Relaxed structures: TiZn3

Films of TiZn3 with (111) faces were cut to different thicknesses. Each has the bulk's composition, and bare surfaces. The in-plane lattice was held at the bulk's, and all atoms relaxed.

TiZn3 (Pm-3m), relaxed in revPBE (SIESTA):
{"group": "Pm-3m", "cell": {"a": 3.945}, "sites": [["Ti", "1a", 0, 0, 0], ["Zn", "3c", 0, 0.5, 0.5]]}

The (111) surface of TiZn3 (Pm-3m), 4.5 Å film, relaxed in revPBE (SIESTA):
8
Lattice="5.5786 0 0 -2.7893 4.8312 0 0 0 15.2265" pbc="T T F"
Zn 0 1.531 6.297
Zn -1.463 4.066 6.297
Zn 1.463 4.066 6.297
Ti 2.789 1.61 6.933
Ti 0 3.221 8.294
Zn 1.326 0.765 8.93
Zn 4.253 0.765 8.93
Zn 2.789 3.3 8.93

The (111) surface of TiZn3 (Pm-3m), 6.7 Å film, relaxed in revPBE (SIESTA):
12
Lattice="5.5786 0 0 -2.7893 4.8312 0 0 0 17.4531" pbc="T T F"
Zn 0 1.569 6.451
Ti 2.789 1.61 6.473
Zn -1.43 4.047 6.451
Zn 1.43 4.047 6.451
Zn 1.395 0.805 8.727
Zn 4.184 0.805 8.727
Ti 0 3.221 8.727
Zn 2.789 3.221 8.727
Ti 0 0 10.98
Zn 2.789 0.041 11.002
Zn 1.43 2.395 11.002
Zn 4.148 2.395 11.002

The (111) surface of TiZn3 (Pm-3m), 8.9 Å film, relaxed in revPBE (SIESTA):
16
Lattice="5.5786 0 0 -2.7893 4.8312 0 0 0 19.6796" pbc="T T F"
Zn 0 1.546 6.336
Zn -1.45 4.058 6.336
Zn 1.45 4.058 6.336
Ti 2.789 1.61 6.658
Ti 0 3.221 8.444
Zn 1.363 0.787 8.77
Zn 4.216 0.787 8.77
Zn 2.789 3.258 8.77
Zn -1.363 2.434 10.91
Zn 1.363 2.434 10.91
Zn 0 4.794 10.91
Ti 0 0 11.236
Ti 2.789 1.61 13.022
Zn 0 1.674 13.344
Zn -1.339 3.994 13.344
Zn 1.339 3.994 13.344

The (111) surface of TiZn3 (Pm-3m), 11.1 Å film, relaxed in revPBE (SIESTA):
20
Lattice="5.5786 0 0 -2.7893 4.8312 0 0 0 21.9062" pbc="T T F"
Zn 0 1.562 6.405
Zn -1.436 4.05 6.405
Zn 1.436 4.05 6.405
Ti 2.789 1.61 6.461
Ti 0 3.221 8.616
Zn 1.402 0.81 8.698
Zn 4.176 0.81 8.698
Zn 2.789 3.212 8.698
Ti 0 0 10.953
Zn 2.789 0 10.953
Zn -1.395 2.416 10.953
Zn 1.395 2.416 10.953
Zn 0 1.619 13.208
Zn -1.387 4.022 13.208
Zn 1.387 4.022 13.208
Ti 2.789 1.61 13.29
Ti 0 3.221 15.445
Zn 1.353 0.781 15.501
Zn 4.226 0.781 15.501
Zn 2.789 3.269 15.501
